Orthorhombic RbNiHfO4 from first principles

The starting structure is that of CsAlTiO4 (Imm2), with Al replaced by Ni, Cs replaced by Rb, and Ti replaced by Hf.

Method
VASP relaxed the atoms and the lattice in PBE+U, with PBE PAW potentials (O, Ni_pv, Rb_sv, Hf_pv), a 520 eV cutoff, Gaussian smearing of 0.05 eV, U = 6.2 eV on Ni d and 4×4×4 k-points along the computed cell's own vectors. r2SCAN was run once at that geometry, with no U, from the same starting spins. The spins are collinear and spin–orbit coupling is left out, so no moment has an orbital part. An atom's moment is the part within a sphere round it, so the atoms' moments needn't add up to the cell's. In a test, such moments on V to Ni lay typically 0.2 to 0.4 μB from measured ordered moments. In a test, a search of spin orders like the one below ended with antiparallel spins for three in four known antiferromagnets, and with parallel ones for seven in eight ferromagnets.

Computing times, on virtual CPUs of a shared Intel Xeon server
Method | k-points | Work | Runs | Total CPU time
PBE+U (VASP) | 4×4×4 | 1 cell of 14 atoms, relaxed | 20 | 8.6 h
r2SCAN (VASP) | 4×4×4 | 1 cell of 14 atoms, fixed geometry | 1 | 37 min
A total includes any relaxation, mostly from another method's geometry, and further runs for band edges, spin states, other properties or references, whose cells and meshes can differ.

A machine-learned potential finds that the relaxed structure, once disturbed, distorts and gains about 14 meV per atom or more. The atoms moved far, or the cell changed much in shape, as it relaxed. So its bonds may not be those of the starting structure. The PBE+U formation energy is against the pure elements, each relaxed by the same method but with no U on Ni. It includes the fitted corrections of Wang et al. (2021) that the Materials Project uses: −0.687 eV for each O and −2.541 eV for each Ni. In a test on known compounds, such values lay typically 0.05 eV per atom from measured enthalpies, and over 0.18 in one case of ten. It doesn't show whether the crystal is stable against other compounds.

Structure
The crystal is orthorhombic (Imm2). Its 14-atom cell in JSON:
{"lattice_angstrom": [[-3.0303, 4.5513, 5.131], [3.0303, -4.5513, 5.131], [3.0303, 4.5513, -5.131]], "species": ["O", "O", "O", "O", "O", "O", "O", "O", "Ni", "Ni", "Rb", "Rb", "Hf", "Hf"], "fractional": [[0.0493, 0.5129, 0.029], [0.0493, 0.0203, 0.5365], [0.4838, 0.5129, 0.4635], [0.4838, 0.0203, 0.971], [0.8244, 0.5055, 0.319], [0.1865, 0.5055, 0.681], [0.7525, 0.2525, 0.5], [0.6297, 0.6297, 0.0], [0.6462, 0.3269, 0.3193], [0.0076, 0.3269, 0.6807], [0.4432, 0.9432, 0.5], [0.1091, 0.1091, 0.0], [0.4549, 0.6672, 0.7877], [0.8795, 0.6672, 0.2123]]}

Spin moments in μB, in the same order of atoms:
PBE+U: −0.13 −0.13 0.13 0.13 0.14 −0.14 0.00 0.00 2.09 −2.09 0.00 0.00 0.01 −0.01
r2SCAN: −0.16 −0.16 0.16 0.16 0.16 −0.16 0.00 0.00 1.90 −1.90 0.00 0.00 0.01 −0.01

Results
Property | Method and value
Net spin moment of the 14-atom cell | PBE+U gives 0.00 μB, r2SCAN gives 0.00 μB
Formation energy | PBE+U gives −2.311 eV/atom
Volume | PBE+U gives 20.22 Å³ per atom

In PBE+U the state given has antiparallel spins that cancel, and a gap at the computed k-points. Its spins started with sizes of 1 μB on Ni. The crystal was first relaxed from a start with parallel spins, and two other patterns of signs were then tried at that geometry. The lower lay 69 meV per atom of Ni below the first state, so it was relaxed in its turn and is the one given. The first had parallel spins, with a net moment of 6.00 μB for this cell. An order that wasn't tried may lie lower. The relaxation kept the symmetry of the atoms and their starting spins. Any distortions of under 0.02 Å were then averaged out.